Crystal record: NiCu6 (R-3)

The starting structure is that of Cu (Fm-3m), with 1/7 of the Cu replaced by Ni in one ordered arrangement.

We optimised the atoms and lattice with plane-wave r2SCAN in our DFT code, keeping the symmetry. For comparison we relaxed it with the hybrid HSE06 (our DFT code), PBEsol (our DFT code) and the machine-learned potential PET-OMat-S.

Computing times, on virtual CPUs of a shared AMD EPYC server
Method | k-points | One run
r2SCAN (our DFT code) | 9×9×9 | 83 s on 1 CPU
PBEsol (our DFT code) | 9×9×9 | 56 s on 1 CPU
r2SCAN (our DFT code, second run) | 9×9×9 | 52 s on 1 CPU
rMS-RPBEl (VASP) | 9×9×9 | not given
HSE06 (our DFT code) | 7×7×7 | 96 s on 6 CPUs
HISS (our DFT code) | 7×7×7 | 79 s on 6 CPUs
PET-OMat-S | n/a | under 1 s on 1 CPU
PBEsol+DMFT (w2dynamics) | 10×10×10 | not given
One run is the wall time to compute the 7-atom cell from scratch, at fixed geometry with those k-points, plus any analysis of its bands, orbitals and charges, which differs between methods. DMFT's k-points and times are for primitive cells, which can have fewer atoms, and one run covers its bands and all the iterations of its loop.

The properties listed below are for a state with no moment on Ni. HSE06 tends to make a metal's bands too wide and its moments too large, so a GGA is often nearer to measurement. The density of states is a broadened average over interpolated bands, and can be 20% or more from the value at the Fermi level itself.

The crystal is trigonal (R-3). Its primitive cell in JSON:
{"lattice_angstrom": [[3.3274, 1.9211, 2.0537], [-3.3274, 1.9211, 2.0537], [0.0, -3.8422, 2.0537]], "species": ["Ni", "Cu", "Cu", "Cu", "Cu", "Cu", "Cu"], "fractional": [[0.0, 0.0, 0.0], [0.4297, 0.8578, 0.7168], [0.1422, 0.2832, 0.5703], [0.8578, 0.7168, 0.4297], [0.5703, 0.1422, 0.2832], [0.2832, 0.5703, 0.1422], [0.7168, 0.4297, 0.8578]]}

Property | r2SCAN | HSE06 | PBEsol | PET-OMat-S
Formation energy (eV/atom) | 0.012 | 0.035 | 0.002 | 0.000
Volume per atom (Å³) | 11.25 | 11.70 | 11.14 | 11.60
Bulk modulus (GPa) | 173 | 139 | 178 | 153
Density of states at E_F (states/eV per atom) | 0.36 | 0.27 | 0.38 | n/a
Shear modulus (GPa) | 64 | 52 | 66 | 56
Debye temperature from elasticity (K) | 391 | 357 | 396 | 368

It has no band gap in r2SCAN. It has none in HSE06 or HISS either. The tight-binding model GFN1-xTB disagrees on the volume per atom, giving 13.60 Å³. Dynamical mean-field theory (PBEsol+DMFT in w2dynamics; U = 8.5 eV and J = 0.93 eV on Ni d) describes the paramagnet at 600 K. Such results depend on U and J. The paramagnet is a Fermi liquid. It has a mass enhancement of 1.3 and no large unscreened d moment.

At 0 K, PBEsol finds no imaginary vibration at the zone centre.